Relaxed structures: Si4GeC3

In Si4GeC3, one Ge atom in 4 was replaced by B, N or P. All runs used one cell of 32 atoms, in which the atoms and the lattice relaxed.

B substituting for Ge in Si4GeC3 (P-43m), 1 in 4, relaxed in PBEsol (GPAW):
{"group": "I-43m", "cell": {"a": 9.213}, "sites": [["B", "2a", 0, 0, 0], ["C", "24g", 0.0001, 0.2464, 0.7536], ["Ge", "6b", 0, 0, 0.5], ["Si", "8c", 0.1203, 0.1203, 0.1203], ["Si", "24g", 0.137, 0.36, 0.36]]}

N substituting for Ge in Si4GeC3 (P-43m), 1 in 4, relaxed in PBEsol (GPAW):
{"group": "I-43m", "cell": {"a": 9.15}, "sites": [["C", "24g", 0.0006, 0.2428, 0.7572], ["Ge", "6b", 0, 0, 0.5], ["N", "2a", 0, 0, 0], ["Si", "8c", 0.1216, 0.1216, 0.1216], ["Si", "24g", 0.1378, 0.3591, 0.3591]]}

P substituting for Ge in Si4GeC3 (P-43m), 1 in 4, relaxed in PBEsol (GPAW):
{"group": "I-43m", "cell": {"a": 9.284}, "sites": [["C", "24g", 0.0001, 0.2476, 0.2476], ["Ge", "6b", 0, 0, 0.5], ["P", "2a", 0, 0, 0], ["Si", "8c", 0.136, 0.136, 0.136], ["Si", "24g", 0.1379, 0.3621, 0.3621]]}
